Relaxed structures: Fe3Al

In Fe3Al, the spins of the Fe atoms were started parallel, alternating in sign from one plane of Fe to the next, or absent. The atoms, the lattice and the sizes of the moments relaxed in each state.

Fe3Al (Pm-3m), spins ferromagnetic, relaxed in PBEsol (GPAW):
{"group": "Pm-3m", "cell": {"a": 3.613}, "sites": [["Al", "1a", 0, 0, 0], ["Fe", "3c", 0, 0.5, 0.5]]}

Fe3Al (started in Pm-3m), spins alternating (111) planes, relaxed in PBEsol (GPAW):
{"group": "R-3m", "cell": {"a": 4.968, "c": 6.392}, "sites": [["Al", "3a", 0, 0, 0], ["Fe", "9e", 0, 0.5, 0]]}

Fe3Al (Pm-3m), no spin, relaxed in PBEsol (GPAW):
{"group": "Pm-3m", "cell": {"a": 3.524}, "sites": [["Al", "1a", 0, 0, 0], ["Fe", "3c", 0, 0.5, 0.5]]}
